Magnetic moments of Li2Ni2SeO6 (C2/m)

The starting structure is that of Li2Cu2TeO6 (C2/m), with Cu replaced by Ni, and Te replaced by Se.

Method
VASP relaxed the atoms and the lattice in PBE+U, with PBE PAW potentials (Li_sv, O, Ni_pv, Se), a 520 eV cutoff, Gaussian smearing of 0.05 eV, U = 6.2 eV on Ni d and 5×4×3 k-points along the computed cell's own vectors. r2SCAN was run once at that geometry, with no U, from the same starting spins. The spins are collinear and spin–orbit coupling is left out, so no moment has an orbital part. An atom's moment is the part within a sphere round it, so the atoms' moments needn't add up to the cell's. In a test, such moments on V to Ni lay typically 0.2 to 0.4 μB from measured ordered moments. In a test, a search of spin orders like the one below ended with antiparallel spins for three in four known antiferromagnets, and with parallel ones for seven in eight ferromagnets.

Computing times, on virtual CPUs of a shared server
Method | k-points | Work | Runs | Total CPU time
PBE+U (VASP) | 5×4×3 | 1 cell of 22 atoms, relaxed | 14 | 4.2 h
r2SCAN (VASP) | 5×4×3 | 1 cell of 22 atoms, fixed geometry | 1 | 49 min
A total includes any relaxation, mostly from another method's geometry, and further runs for band edges, spin states, other properties or references, whose cells and meshes can differ.

The PBE+U formation energy is against the pure elements, each relaxed by the same method but with no U on Ni. It includes the fitted corrections of Wang et al. (2021) that the Materials Project uses: −0.687 eV for each O and −2.541 eV for each Ni. In a test on known compounds, such values lay typically 0.05 eV per atom from measured enthalpies, and over 0.18 in one case of ten. It doesn't show whether the crystal is stable against other compounds.

Results
Property | Method and value
Net spin moment of the 22-atom cell | PBE+U gives 0.00 μB, r2SCAN gives 0.00 μB
Formation energy | PBE+U gives −1.561 eV/atom
Volume | PBE+U gives 10.07 Å³ per atom

In PBE+U the state given has antiparallel spins that cancel, and a gap at the computed k-points. Its spins started with sizes of 3 μB on Ni. The cell was doubled to hold this order. The crystal was first relaxed from a start with parallel spins, and two other patterns of signs were then tried at that geometry. The lower lay 5 meV per atom of Ni below the first state, so it was relaxed in its turn and is the one given. The first had parallel spins, with a net moment of 8.00 μB for this cell. So small a difference leaves the true order open. The relaxation kept the symmetry of the atoms and their starting spins. Any distortions of under 0.02 Å were then averaged out.

Structure
The crystal is monoclinic (C2/m). Its 22-atom cell in extended XYZ format, in Å:
22
Lattice="-2.5653 4.3868 -0.1829 -3.2968 0 -5.155 -4.399 -4.3868 4.6062" pbc="T T T"
Li -4.214 1.358 -2.76
Li -6.047 -1.358 2.029
Li -6.047 1.358 2.029
Li -4.214 -1.358 -2.76
O -3.565 0 -1.314
O -6.697 0 0.582
O -5.072 -3.052 3.51
O -3.238 3.052 -1.279
O -5.189 3.052 -4.242
O -7.023 -3.052 0.547
O -8.695 0 -1.68
O -1.566 0 0.948
O -5.803 1.334 -1.462
O -5.803 -1.334 -1.462
O -4.458 -1.334 0.73
O -4.458 1.334 0.73
Ni -7.696 1.445 -0.549
Ni -7.696 -1.445 -0.549
Ni -2.565 1.445 -0.183
Ni -2.565 -1.445 -0.183
Se 0 0 0
Se -5.131 0 -0.366

Spin moments in μB, in the same order of atoms:
PBE+U: 0.00 0.00 0.00 0.00 −0.06 0.06 0.00 −0.07 0.00 0.07 0.06 −0.06 0.00 0.07 0.00 −0.07 1.76 1.76 −1.76 −1.76 0.00 0.00
r2SCAN: 0.00 0.00 0.00 0.00 −0.09 0.09 0.01 −0.11 −0.01 0.11 0.09 −0.09 −0.01 0.11 0.01 −0.11 1.64 1.64 −1.64 −1.64 0.00 0.00